Relaxed structures from a DFT study of P on Al's site in AlN (P63mc)

They can include metastable forms and reference structures, such as a clean host or a free molecule. Learned potentials proposed many of the starting structures, and made any amorphous part.

A periodic cell (Al31N32P, charge -4), relaxed in r2SCAN:
64
Lattice="7.7677 2.6908 -4.9791 -1.5535 8.0724 -4.9791 7.7677 2.6908 4.9791" pbc="T T T"
N 7.783 9.839 -8.057
N 4.683 9.848 -8.048
Al 6.235 8.947 -7.434
Al 3.122 8.97 -7.431
N 7.842 6.772 -5.678
N 4.487 6.379 -5.569
N 6.196 9 -5.558
N 9.402 8.994 -5.563
N 10.889 11.568 -5.562
N 3.152 9.01 -5.547
P 7.066 4.853 -5.423
Al 4.705 4.556 -4.991
Al 6.179 7.089 -4.992
Al 3.011 7.234 -4.962
Al 9.383 7.218 -4.956
Al 7.801 9.808 -4.982
Al 10.902 9.846 -4.952
Al 4.682 9.886 -4.951
Al 12.415 12.48 -4.959
N 1.562 4.457 -3.077
N 4.653 4.494 -3.067
N 10.911 4.489 -3.076
N 3.09 7.188 -3.065
N 6.205 7.176 -3.069
N 9.353 7.171 -3.066
N 12.413 7.201 -3.1
N 7.79 9.805 -3.103
N 4.695 9.872 -3.083
N 10.878 9.866 -3.061
N 13.956 9.868 -3.094
Al 3.108 3.581 -2.498
Al 6.229 3.591 -2.488
Al 9.376 3.56 -2.459
N 7.819 4.463 -2.494
Al 1.555 6.234 -2.466
Al 4.659 6.281 -2.497
Al 7.777 6.273 -2.482
Al 10.908 6.276 -2.451
Al 3.15 8.994 -2.464
Al 6.223 8.972 -2.499
Al 9.33 8.96 -2.45
Al 12.447 8.959 -2.443
N 1.872 0.72 -0.737
N 13.543 5.946 -0.718
N 9.47 3.502 -0.572
N 3.124 3.592 -0.592
N 6.15 3.557 -0.578
N 4.676 6.271 -0.595
N 10.825 6.283 -0.576
N 7.759 6.356 -0.575
N 9.307 8.917 -0.565
N 6.218 8.959 -0.592
Al 7.821 4.458 -0.288
Al 3.107 1.786 -0.016
Al 4.671 4.477 0.01
Al 10.943 4.487 -0.005
Al 6.224 7.174 0.013
Al 9.308 7.154 0.033
Al 7.774 9.88 -0.018
N 7.864 4.432 1.66
N 10.94 4.498 1.874
Al 9.355 3.57 2.451
Al 6.291 3.692 2.531
Al 7.716 6.155 2.536

A periodic cell (Al31N32P, charge -3, atomic moments summing to 0.6 μB), relaxed in r2SCAN:
64
Lattice="7.7677 2.6908 -4.9791 -1.5535 8.0724 -4.9791 7.7677 2.6908 4.9791" pbc="T T T"
N 4.643 9.817 -8.002
N 7.749 9.817 -8.017
Al 3.085 8.943 -7.399
Al 6.199 8.925 -7.4
N 7.816 6.707 -5.63
N 4.52 6.314 -5.527
N 3.083 8.964 -5.511
N 6.16 8.978 -5.515
N 9.358 8.982 -5.523
N 10.851 11.572 -5.526
P 7.009 4.907 -5.423
Al -0.045 7.18 -4.951
Al 4.638 4.486 -4.925
Al 6.16 7.134 -4.923
Al 3.016 7.184 -4.923
Al 9.355 7.212 -4.913
Al 7.764 9.806 -4.938
Al 10.868 9.835 -4.919
Al 4.625 9.857 -4.919
Al 12.384 12.453 -4.912
N 7.755 9.799 -3.052
N 13.931 9.839 -3.052
N 1.532 4.439 -3.05
N 4.619 4.461 -3.023
N 10.868 4.46 -3.04
N 3.068 7.154 -3.029
N 6.173 7.163 -3.022
N 9.318 7.151 -3.025
N 12.39 7.167 -3.046
N 4.65 9.842 -3.045
N 10.844 9.842 -3.024
N 7.769 4.44 -2.539
Al 9.326 3.54 -2.431
Al 3.07 3.557 -2.45
Al 6.192 3.558 -2.444
Al 1.523 6.217 -2.431
Al 7.741 6.248 -2.447
Al 10.867 6.246 -2.426
Al 4.632 6.251 -2.45
Al 9.296 8.938 -2.419
Al 12.409 8.938 -2.421
Al 3.104 8.959 -2.435
Al 6.188 8.955 -2.445
N 1.675 0.783 -0.648
N 13.636 5.98 -0.637
N 6.118 3.532 -0.54
N 9.413 3.493 -0.542
N 3.086 3.571 -0.547
N 4.641 6.246 -0.55
N 7.735 6.321 -0.541
N 10.812 6.254 -0.541
N 6.183 8.931 -0.545
N 9.277 8.927 -0.532
Al 7.777 4.433 -0.228
Al 3.044 1.766 0.026
Al 10.888 4.453 0.042
Al 6.194 7.146 0.049
Al 4.637 4.453 0.053
Al 9.28 7.144 0.057
N 7.816 4.411 1.706
N 10.89 4.467 1.929
Al 6.255 3.64 2.541
Al 9.301 3.557 2.492
Al 7.702 6.154 2.54

A periodic cell (Al31N32P, charge +2), relaxed in HSE06:
64
Lattice="7.7677 2.6908 -4.9791 -1.5535 8.0724 -4.9791 7.7677 2.6908 4.9791" pbc="T T T"
N 7.757 9.868 -8.055
N 4.662 9.861 -8.05
Al 6.215 8.957 -7.452
N 4.652 6.283 -5.564
N 6.221 8.938 -5.552
N 9.3 8.946 -5.557
N 3.076 8.974 -5.557
N 10.884 11.688 -5.557
N 7.768 6.081 -5.503
Al 4.65 4.525 -4.952
P 7.769 4.485 -4.957
Al 3.092 7.183 -4.962
Al 6.173 7.164 -4.951
Al 9.359 7.173 -4.95
Al 4.657 9.86 -4.977
Al 7.761 9.866 -4.969
Al 10.868 9.869 -4.973
Al 12.449 12.525 -4.951
N 7.765 4.484 -3.266
N 1.541 4.478 -3.062
N 4.664 4.488 -3.074
N 10.867 4.492 -3.075
N 3.101 7.179 -3.062
N 6.212 7.17 -3.073
N 9.325 7.175 -3.069
N 12.444 7.169 -3.058
N 4.659 9.88 -3.062
N 7.761 9.882 -3.056
N 10.872 9.868 -3.075
N 13.995 9.855 -3.058
Al 3.105 3.59 -2.485
Al 6.179 3.564 -2.495
Al 9.356 3.566 -2.495
Al 1.55 6.275 -2.481
Al 4.651 6.283 -2.468
Al 7.769 6.318 -2.495
Al 10.886 6.283 -2.473
Al 3.107 8.973 -2.481
Al 6.211 8.97 -2.486
Al 9.322 8.981 -2.483
Al 12.423 8.972 -2.489
Al 10.864 11.653 -2.483
N 3.112 3.592 -0.584
N 6.231 3.587 -0.612
N 9.314 3.591 -0.611
N 4.659 6.279 -0.573
N 7.776 6.262 -0.612
N 10.905 6.287 -0.573
N 6.212 8.961 -0.585
N 9.3 8.992 -0.578
N 1.382 0.995 -0.525
N 14.154 6.377 -0.523
Al 3.116 1.832 0.026
Al 4.673 4.49 0.006
Al 7.771 4.481 -0.008
Al 10.872 4.489 0.01
Al 6.215 7.161 0.006
Al 9.324 7.18 0.002
Al 7.739 9.838 0.025
N 7.767 4.485 1.879
N 10.857 4.482 1.923
Al 6.237 3.599 2.455
Al 9.299 3.6 2.457
Al 7.769 6.253 2.454

A periodic cell (Al31N32P, charge +1, net moment 1 μB), relaxed in HSE06:
64
Lattice="7.7677 2.6908 -4.9791 -1.5535 8.0724 -4.9791 7.7677 2.6908 4.9791" pbc="T T T"
N 4.662 9.861 -8.057
N 7.759 9.878 -8.052
Al 6.214 8.962 -7.461
N 4.659 6.267 -5.568
N 6.234 8.933 -5.565
N 9.303 8.948 -5.561
N 3.098 8.97 -5.573
N 10.836 11.614 -5.561
N 7.834 6.168 -5.494
Al -0.032 7.173 -4.955
Al 3.103 7.178 -4.973
Al 6.192 7.154 -4.957
Al 10.86 9.845 -4.97
Al 4.671 9.852 -5
Al 7.765 9.862 -4.966
Al 12.381 12.515 -4.981
P 7.856 4.538 -4.933
Al 9.379 7.189 -4.945
N 7.831 4.522 -3.206
N 1.533 4.482 -3.061
N 4.662 4.487 -3.083
N 10.888 4.495 -3.066
N 3.102 7.169 -3.077
N 6.219 7.17 -3.075
N 9.327 7.193 -3.064
N 12.418 7.182 -3.108
N 4.661 9.843 -3.112
N 7.762 9.886 -3.053
N 10.872 9.866 -3.071
N 13.992 9.858 -3.057
Al 3.104 3.593 -2.493
Al 6.202 3.578 -2.528
Al 9.371 3.579 -2.474
Al 1.55 6.278 -2.483
Al 4.655 6.278 -2.485
Al 7.78 6.328 -2.476
Al 10.883 6.291 -2.469
Al 3.116 8.961 -2.478
Al 6.206 8.973 -2.489
Al 9.321 8.988 -2.474
Al 12.423 8.962 -2.492
Al 10.867 11.656 -2.492
N 13.756 6.145 -0.664
N 3.126 3.596 -0.595
N 6.238 3.585 -0.63
N 9.302 3.586 -0.591
N 4.659 6.285 -0.589
N 7.751 6.271 -0.593
N 10.814 6.285 -0.576
N 6.202 8.974 -0.584
N 9.294 9 -0.575
N 1.492 1.011 -0.514
Al 3.158 1.837 0.032
Al 4.68 4.494 -0.019
Al 7.76 4.483 0.011
Al 10.864 4.487 0.001
Al 6.203 7.175 0.007
Al 9.29 7.188 0.011
Al 12.375 7.162 -0.003
N 7.74 4.471 1.914
N 10.859 4.486 1.913
Al 6.169 3.556 2.477
Al 9.3 3.608 2.475
Al 7.766 6.253 2.476

A periodic cell (Al31N32P), relaxed in HSE06:
64
Lattice="7.7677 2.6908 -4.9791 -1.5535 8.0724 -4.9791 7.7677 2.6908 4.9791" pbc="T T T"
N 4.664 9.897 -8.052
N 7.766 9.892 -8.059
Al 3.11 8.974 -7.459
Al 6.215 8.989 -7.455
N 7.76 6.137 -5.679
N 4.655 6.281 -5.551
N 3.068 8.949 -5.558
N 6.221 8.94 -5.553
N 9.317 8.923 -5.554
N 10.912 11.686 -5.554
Al 4.693 4.498 -4.979
P 7.762 4.486 -5.046
Al 6.218 7.14 -4.979
Al 9.304 7.132 -4.975
Al -0.023 7.198 -4.982
Al 3.102 7.178 -4.953
Al 10.869 9.869 -4.976
Al 12.457 12.592 -4.975
Al 4.634 9.819 -4.944
Al 7.782 9.825 -4.936
N 1.579 4.503 -3.058
N 4.691 4.476 -3.08
N 10.851 4.472 -3.08
N 3.111 7.172 -3.052
N 6.236 7.152 -3.08
N 9.296 7.156 -3.073
N 12.393 7.188 -3.051
N 4.657 9.834 -3.058
N 10.864 9.872 -3.076
N 13.953 9.889 -3.051
N 7.761 9.839 -3.05
Al 3.121 3.598 -2.476
Al 1.549 6.283 -2.474
Al 4.676 6.269 -2.479
Al 10.858 6.267 -2.476
Al 3.1 8.969 -2.474
Al 6.212 8.951 -2.476
Al 9.318 8.964 -2.48
Al 12.414 8.977 -2.474
Al 6.204 3.582 -2.359
Al 9.336 3.578 -2.362
Al 7.767 6.289 -2.359
N 7.771 4.483 -2.222
N 1.427 0.969 -0.695
N 14.099 6.354 -0.701
N 3.081 3.581 -0.579
N 4.661 6.278 -0.578
N 10.903 6.286 -0.573
N 6.206 8.994 -0.579
N 9.319 9.012 -0.579
N 6.094 3.511 -0.461
N 9.45 3.513 -0.463
N 7.773 6.42 -0.461
Al 7.769 4.483 -0.247
Al 3.075 1.801 -0.003
Al 4.617 4.485 0.039
Al 10.918 4.491 0.044
Al 6.192 7.212 0.039
Al 9.348 7.221 0.035
N 7.764 4.486 1.755
N 10.895 4.503 1.929
Al 6.235 3.601 2.337
Al 9.292 3.604 2.345
Al 7.767 6.252 2.337

A periodic cell (Al31N32P, charge -1, net moment 1 μB), relaxed in HSE06:
64
Lattice="7.7677 2.6908 -4.9791 -1.5535 8.0724 -4.9791 7.7677 2.6908 4.9791" pbc="T T T"
N 4.653 9.876 -8.057
N 7.762 9.901 -8.074
Al 3.102 8.973 -7.465
Al 6.207 8.99 -7.472
N 7.793 6.241 -5.726
N 4.648 6.274 -5.563
N 6.225 8.938 -5.572
N 9.324 8.925 -5.564
N 3.082 8.952 -5.565
N 10.886 11.631 -5.556
Al 6.221 7.13 -5.007
Al 9.328 7.129 -4.966
Al 3.102 7.179 -4.966
Al 4.642 9.821 -4.956
Al 7.784 9.819 -4.956
Al 10.866 9.852 -4.979
Al 12.417 12.601 -4.996
P 8.158 4.711 -4.92
N 1.565 4.505 -3.083
N 4.667 4.48 -3.087
N 10.88 4.473 -3.063
N 6.241 7.145 -3.101
N 3.11 7.167 -3.067
N 9.304 7.179 -3.061
N 12.387 7.194 -3.08
N 4.665 9.819 -3.084
N 7.762 9.836 -3.071
N 10.862 9.868 -3.078
N 13.944 9.891 -3.072
Al 3.11 3.6 -2.497
Al 1.547 6.281 -2.485
Al 4.674 6.263 -2.498
Al 10.864 6.274 -2.472
Al 3.118 8.962 -2.468
Al 6.211 8.95 -2.491
Al 9.317 8.972 -2.48
Al 12.412 8.969 -2.482
Al 6.18 3.569 -2.401
Al 9.339 3.591 -2.379
Al 7.774 6.285 -2.38
N 7.747 4.47 -2.275
N 1.544 0.949 -0.742
N 13.859 6.217 -0.7
N 3.106 3.596 -0.605
N 4.663 6.278 -0.596
N 10.84 6.286 -0.58
N 6.2 8.994 -0.593
N 9.309 9.015 -0.584
N 6.092 3.503 -0.5
N 9.425 3.515 -0.48
N 7.752 6.404 -0.482
Al 7.744 4.469 -0.257
Al 3.097 1.823 0.009
Al 4.634 4.485 0.024
Al 10.912 4.489 0.015
Al 6.181 7.218 0.022
Al 9.323 7.22 0.017
Al 12.446 7.151 -0.021
Al 7.737 9.903 -0.025
N 7.738 4.473 1.764
N 10.891 4.504 1.899
Al 9.288 3.602 2.325
Al 7.754 6.25 2.323
Al 6.208 3.582 2.44

A periodic cell (Al31N32P, charge -2), relaxed in HSE06:
64
Lattice="7.7677 2.6908 -4.9791 -1.5535 8.0724 -4.9791 7.7677 2.6908 4.9791" pbc="T T T"
N 4.655 9.881 -8.059
N 7.768 9.903 -8.067
Al 3.096 8.985 -7.455
Al 6.209 8.994 -7.474
N 7.774 6.285 -5.73
N 4.636 6.278 -5.563
N 6.223 8.938 -5.579
N 9.329 8.895 -5.551
N 3.074 8.968 -5.559
N 10.876 11.586 -5.546
Al 6.224 7.122 -5.014
Al 3.092 7.195 -4.964
Al 4.64 9.823 -4.973
Al 7.793 9.802 -4.958
Al 10.859 9.825 -4.971
Al 12.396 12.592 -5.005
Al 9.326 7.052 -4.944
P 8.259 4.757 -4.842
N 1.561 4.504 -3.084
N 4.678 4.486 -3.1
N 6.248 7.146 -3.102
N 3.11 7.165 -3.065
N 12.379 7.213 -3.109
N 4.68 9.803 -3.11
N 7.767 9.833 -3.078
N 10.864 9.878 -3.068
N 13.94 9.898 -3.078
N 10.913 4.477 -3.031
N 9.32 7.199 -3.033
Al 3.118 3.605 -2.509
Al 1.55 6.272 -2.468
Al 4.679 6.266 -2.505
Al 10.878 6.28 -2.454
Al 3.138 8.964 -2.454
Al 6.217 8.953 -2.496
Al 9.321 8.982 -2.47
Al 12.412 8.972 -2.481
Al 6.205 3.585 -2.428
Al 9.359 3.599 -2.375
Al 7.791 6.297 -2.377
N 7.773 4.484 -2.257
N 1.595 0.911 -0.756
N 13.671 6.111 -0.783
N 3.14 3.615 -0.635
N 4.669 6.283 -0.606
N 10.797 6.29 -0.568
N 6.196 8.998 -0.595
N 9.304 9.019 -0.576
N 6.108 3.509 -0.515
N 9.431 3.502 -0.476
N 7.74 6.41 -0.479
Al 7.754 4.471 -0.252
Al 3.043 1.856 0.028
Al 4.645 4.49 0.003
Al 10.919 4.485 0.006
Al 12.424 7.142 -0.034
Al 6.175 7.225 0.02
Al 9.303 7.228 0.022
Al 7.731 9.92 -0.027
N 7.735 4.471 1.77
N 10.893 4.51 1.887
Al 9.29 3.601 2.341
Al 7.748 6.249 2.348
Al 6.186 3.568 2.429

A periodic cell (Al31N32P, charge -3, net moment 1 μB), relaxed in HSE06:
64
Lattice="7.7677 2.6908 -4.9791 -1.5535 8.0724 -4.9791 7.7677 2.6908 4.9791" pbc="T T T"
N 7.801 9.83 -8.019
N 4.653 9.883 -8.044
Al 3.094 8.987 -7.454
Al 6.211 8.984 -7.456
N 7.716 6.5 -5.708
N 4.624 6.298 -5.556
N 3.096 8.974 -5.554
N 6.181 9.001 -5.573
N 9.363 8.932 -5.541
N 10.917 11.607 -5.529
Al 9.264 7.084 -4.971
Al -0.029 7.196 -4.967
Al 3.08 7.196 -4.965
Al 6.21 7.179 -5.002
Al 7.788 9.822 -5.014
Al 4.632 9.856 -4.961
Al 10.873 9.851 -4.956
Al 12.448 12.649 -4.984
P 8.396 4.184 -4.674
N 1.569 4.487 -3.077
N 4.653 4.49 -3.088
N 3.11 7.176 -3.064
N 6.21 7.18 -3.085
N 9.311 7.175 -3.057
N 12.372 7.233 -3.112
N 4.688 9.835 -3.1
N 7.771 9.817 -3.136
N 10.855 9.879 -3.056
N 13.921 9.897 -3.092
N 10.973 4.493 -3.001
Al 3.1 3.581 -2.5
Al 9.328 3.62 -2.495
Al 4.667 6.275 -2.5
Al 10.883 6.286 -2.457
Al 6.222 8.977 -2.501
Al 9.309 8.969 -2.476
Al 12.408 8.985 -2.472
Al 6.178 3.584 -2.421
Al 1.57 6.251 -2.446
Al 7.757 6.327 -2.404
Al 3.166 8.975 -2.431
N 7.712 4.527 -2.318
N 1.789 0.762 -0.864
N 13.637 6.146 -0.787
N 3.091 3.584 -0.611
N 4.656 6.281 -0.604
N 10.791 6.298 -0.576
N 6.204 8.994 -0.606
N 9.315 8.976 -0.576
N 6.09 3.54 -0.513
N 9.409 3.535 -0.536
N 7.733 6.417 -0.502
Al 7.745 4.497 -0.265
Al 3.056 1.815 0.049
Al 4.607 4.493 0.006
Al 10.925 4.49 -0.039
Al 6.17 7.223 0.017
Al 9.297 7.209 0.035
Al 12.398 7.167 -0.028
N 7.745 4.491 1.785
N 10.909 4.51 1.842
Al 9.314 3.587 2.294
Al 6.186 3.598 2.434
Al 7.74 6.271 2.447

A periodic cell (Al31N32P, charge -4), relaxed in HSE06:
64
Lattice="7.7677 2.6908 -4.9791 -1.5535 8.0724 -4.9791 7.7677 2.6908 4.9791" pbc="T T T"
N 7.812 9.745 -7.963
N 4.649 9.868 -8.035
Al 3.079 8.982 -7.446
Al 6.211 8.951 -7.436
N 7.698 6.684 -5.792
N 4.613 6.295 -5.556
N 6.137 9.027 -5.562
N 9.392 8.936 -5.523
N 3.076 8.97 -5.546
N 10.929 11.599 -5.522
Al 9.242 7.081 -4.978
Al 3.06 7.191 -4.963
Al 6.195 7.203 -5.011
Al 7.785 9.807 -5.043
Al 4.601 9.862 -4.955
Al 12.461 12.655 -4.977
Al -0.059 7.258 -4.917
Al 10.881 9.851 -4.944
P 8.369 4.123 -4.604
N 7.763 9.806 -3.164
N 1.589 4.463 -3.099
N 4.65 4.48 -3.091
N 3.104 7.167 -3.061
N 6.204 7.171 -3.092
N 9.304 7.168 -3.057
N 12.357 7.233 -3.121
N 4.689 9.829 -3.099
N 13.887 9.884 -3.12
N 10.992 4.491 -2.985
N 10.844 9.873 -3.044
Al 9.321 3.577 -2.555
Al 3.097 3.557 -2.504
Al 4.661 6.268 -2.507
Al 10.88 6.274 -2.457
Al 6.227 8.977 -2.503
Al 9.288 8.97 -2.467
Al 12.396 8.977 -2.474
Al 6.174 3.571 -2.423
Al 1.575 6.206 -2.42
Al 7.753 6.305 -2.423
Al 3.171 8.971 -2.42
N 7.703 4.511 -2.296
N 1.789 0.749 -0.92
N 13.585 6.118 -0.814
N 3.071 3.567 -0.611
N 4.651 6.273 -0.615
N 10.777 6.3 -0.583
N 6.204 8.993 -0.611
N 9.296 8.979 -0.567
N 6.068 3.542 -0.514
N 9.411 3.525 -0.546
N 7.725 6.412 -0.515
Al 7.744 4.487 -0.28
Al 10.925 4.483 -0.064
Al 4.585 4.487 0
Al 6.165 7.223 0
Al 9.285 7.212 0.024
Al 12.386 7.161 -0.032
Al 2.996 1.787 0.062
N 7.73 4.495 1.771
N 10.914 4.503 1.815
Al 9.305 3.586 2.271
Al 6.175 3.596 2.425
Al 7.731 6.291 2.425

A periodic cell (Al31N32P, charge +2), relaxed in DD-RSH-CAM:
64
Lattice="7.7677 2.6908 -4.9791 -1.5535 8.0724 -4.9791 7.7677 2.6908 4.9791" pbc="T T T"
N 7.758 9.866 -8.054
N 4.661 9.86 -8.049
Al 6.215 8.955 -7.452
N 4.65 6.285 -5.562
N 6.221 8.937 -5.552
N 9.301 8.945 -5.556
N 3.075 8.976 -5.557
N 10.885 11.688 -5.557
N 7.767 6.077 -5.501
Al 4.649 4.528 -4.95
P 7.769 4.485 -4.957
Al 3.09 7.184 -4.961
Al 4.657 9.861 -4.977
Al 7.761 9.864 -4.97
Al 10.869 9.868 -4.972
Al 6.17 7.164 -4.95
Al 9.361 7.171 -4.948
Al 12.451 12.523 -4.949
N 7.765 4.484 -3.27
N 1.54 4.477 -3.062
N 4.662 4.488 -3.074
N 10.868 4.493 -3.074
N 3.1 7.179 -3.061
N 6.211 7.171 -3.073
N 9.326 7.176 -3.069
N 12.446 7.169 -3.059
N 4.66 9.882 -3.062
N 7.761 9.883 -3.057
N 10.872 9.868 -3.074
N 13.995 9.854 -3.059
Al 3.104 3.589 -2.484
Al 6.177 3.562 -2.497
Al 9.358 3.565 -2.497
Al 1.551 6.274 -2.48
Al 4.65 6.283 -2.467
Al 7.769 6.321 -2.498
Al 10.888 6.284 -2.472
Al 3.109 8.973 -2.48
Al 6.211 8.971 -2.485
Al 9.321 8.982 -2.482
Al 12.423 8.972 -2.488
Al 10.862 11.653 -2.482
N 3.113 3.593 -0.583
N 6.231 3.587 -0.615
N 9.315 3.591 -0.613
N 4.659 6.279 -0.574
N 7.776 6.262 -0.615
N 10.906 6.287 -0.573
N 6.212 8.96 -0.584
N 9.299 8.993 -0.578
N 1.379 0.997 -0.525
N 14.157 6.379 -0.522
Al 3.116 1.834 0.028
Al 4.673 4.49 0.005
Al 7.772 4.481 -0.011
Al 10.873 4.49 0.009
Al 6.215 7.16 0.005
Al 9.324 7.18 0.002
Al 7.737 9.836 0.027
N 7.767 4.485 1.876
N 10.856 4.482 1.922
Al 6.238 3.6 2.454
Al 9.298 3.601 2.455
Al 7.769 6.251 2.453

A periodic cell (Al31N32P, charge +1, net moment 1 μB), relaxed in DD-RSH-CAM:
64
Lattice="7.7677 2.6908 -4.9791 -1.5535 8.0724 -4.9791 7.7677 2.6908 4.9791" pbc="T T T"
N 4.662 9.861 -8.057
N 7.759 9.877 -8.051
Al 6.213 8.962 -7.461
N 4.658 6.267 -5.568
N 6.233 8.933 -5.564
N 9.305 8.948 -5.561
N 3.098 8.971 -5.572
N 10.836 11.614 -5.561
N 7.837 6.167 -5.493
Al -0.032 7.173 -4.953
Al 3.102 7.179 -4.972
Al 6.191 7.154 -4.955
Al 10.86 9.846 -4.97
Al 4.671 9.852 -4.998
Al 7.765 9.861 -4.967
Al 12.38 12.513 -4.98
P 7.86 4.54 -4.93
Al 9.381 7.189 -4.945
N 7.834 4.523 -3.207
N 1.533 4.481 -3.062
N 4.662 4.486 -3.083
N 10.89 4.495 -3.066
N 3.102 7.167 -3.077
N 6.218 7.17 -3.074
N 9.327 7.195 -3.064
N 12.417 7.183 -3.107
N 4.66 9.843 -3.11
N 7.761 9.888 -3.053
N 10.872 9.867 -3.071
N 13.993 9.857 -3.057
Al 3.104 3.592 -2.491
Al 6.202 3.578 -2.527
Al 9.373 3.578 -2.475
Al 1.55 6.276 -2.482
Al 4.656 6.277 -2.484
Al 7.781 6.33 -2.478
Al 10.881 6.291 -2.471
Al 3.116 8.959 -2.478
Al 6.207 8.974 -2.488
Al 9.32 8.99 -2.474
Al 12.423 8.963 -2.492
Al 10.867 11.656 -2.49
N 13.744 6.138 -0.669
N 3.127 3.597 -0.594
N 6.237 3.586 -0.629
N 9.302 3.585 -0.593
N 4.659 6.285 -0.589
N 7.752 6.271 -0.595
N 10.814 6.283 -0.578
N 6.202 8.975 -0.583
N 9.294 8.999 -0.575
N 1.493 1.014 -0.513
Al 3.158 1.839 0.033
Al 4.68 4.495 -0.017
Al 7.761 4.484 0.008
Al 10.863 4.486 0.001
Al 6.204 7.174 0.007
Al 9.291 7.187 0.01
Al 12.372 7.163 -0.002
N 7.74 4.471 1.911
N 10.859 4.486 1.913
Al 6.169 3.556 2.475
Al 9.299 3.609 2.474
Al 7.768 6.252 2.475

A periodic cell (Al31N32P), relaxed in DD-RSH-CAM:
64
Lattice="7.7677 2.6908 -4.9791 -1.5535 8.0724 -4.9791 7.7677 2.6908 4.9791" pbc="T T T"
N 4.664 9.897 -8.051
N 7.765 9.892 -8.057
Al 3.108 8.974 -7.458
Al 6.214 8.987 -7.454
N 7.76 6.135 -5.681
N 4.655 6.281 -5.552
N 3.067 8.949 -5.558
N 6.221 8.94 -5.552
N 9.317 8.922 -5.553
N 10.913 11.685 -5.553
P 7.762 4.486 -5.057
Al 4.692 4.5 -4.978
Al 6.217 7.14 -4.978
Al 9.306 7.132 -4.974
Al -0.024 7.197 -4.98
Al 3.1 7.179 -4.953
Al 10.871 9.868 -4.975
Al 12.458 12.59 -4.974
Al 4.633 9.821 -4.944
Al 7.783 9.825 -4.936
N 1.579 4.503 -3.06
N 4.691 4.477 -3.078
N 10.851 4.473 -3.078
N 3.111 7.172 -3.053
N 6.236 7.152 -3.078
N 9.296 7.156 -3.072
N 12.394 7.188 -3.053
N 4.657 9.834 -3.06
N 7.761 9.839 -3.052
N 10.864 9.872 -3.075
N 13.953 9.889 -3.053
Al 3.12 3.597 -2.477
Al 1.55 6.282 -2.474
Al 4.676 6.269 -2.478
Al 10.859 6.269 -2.475
Al 3.101 8.969 -2.474
Al 6.212 8.953 -2.477
Al 9.317 8.965 -2.479
Al 12.414 8.977 -2.475
Al 6.206 3.583 -2.357
Al 9.334 3.579 -2.359
Al 7.767 6.287 -2.357
N 7.771 4.482 -2.215
N 1.425 0.971 -0.697
N 14.101 6.355 -0.702
N 3.081 3.581 -0.579
N 4.661 6.277 -0.578
N 10.903 6.286 -0.573
N 6.206 8.994 -0.579
N 9.318 9.012 -0.578
N 6.093 3.511 -0.462
N 9.451 3.512 -0.463
N 7.773 6.42 -0.462
Al 7.77 4.483 -0.249
Al 3.075 1.803 -0.001
Al 4.618 4.484 0.039
Al 10.918 4.49 0.043
Al 6.193 7.212 0.039
Al 9.346 7.221 0.035
N 7.764 4.486 1.757
N 10.894 4.503 1.927
Al 6.235 3.601 2.337
Al 9.293 3.603 2.345
Al 7.766 6.252 2.337

A periodic cell (Al31N32P, charge -1, net moment 1 μB), relaxed in DD-RSH-CAM:
64
Lattice="7.7677 2.6908 -4.9791 -1.5535 8.0724 -4.9791 7.7677 2.6908 4.9791" pbc="T T T"
N 4.654 9.876 -8.055
N 7.761 9.901 -8.072
Al 3.102 8.973 -7.465
Al 6.206 8.989 -7.472
N 7.803 6.241 -5.724
N 4.65 6.273 -5.564
N 6.227 8.937 -5.571
N 9.325 8.927 -5.565
N 3.085 8.951 -5.565
N 10.883 11.628 -5.556
Al 6.221 7.129 -5.006
Al 9.333 7.135 -4.965
Al 3.103 7.179 -4.967
Al 4.643 9.822 -4.957
Al 7.786 9.82 -4.955
Al 10.868 9.851 -4.979
Al 12.413 12.598 -4.997
P 8.162 4.713 -4.934
N 1.564 4.505 -3.084
N 4.667 4.479 -3.085
N 10.88 4.473 -3.061
N 6.241 7.145 -3.099
N 3.11 7.167 -3.069
N 9.304 7.179 -3.061
N 12.385 7.194 -3.083
N 4.665 9.817 -3.086
N 7.763 9.838 -3.072
N 10.861 9.868 -3.077
N 13.946 9.89 -3.072
Al 3.11 3.599 -2.497
Al 1.548 6.281 -2.485
Al 4.674 6.262 -2.498
Al 10.864 6.275 -2.471
Al 3.118 8.961 -2.467
Al 6.211 8.952 -2.492
Al 9.316 8.973 -2.479
Al 12.412 8.968 -2.483
Al 6.183 3.57 -2.398
Al 9.337 3.593 -2.375
Al 7.775 6.283 -2.376
N 7.748 4.471 -2.269
N 1.548 0.957 -0.741
N 13.837 6.204 -0.707
N 3.107 3.596 -0.604
N 4.664 6.278 -0.596
N 10.835 6.285 -0.58
N 6.2 8.995 -0.593
N 9.309 9.016 -0.584
N 6.093 3.503 -0.5
N 9.425 3.514 -0.48
N 7.752 6.405 -0.483
Al 7.744 4.47 -0.26
Al 3.103 1.824 0.011
Al 4.636 4.484 0.023
Al 10.911 4.487 0.015
Al 12.442 7.148 -0.021
Al 6.183 7.218 0.022
Al 9.32 7.22 0.018
Al 7.736 9.904 -0.024
N 7.737 4.473 1.769
N 10.891 4.504 1.898
Al 9.289 3.604 2.327
Al 7.756 6.25 2.325
Al 6.204 3.579 2.44
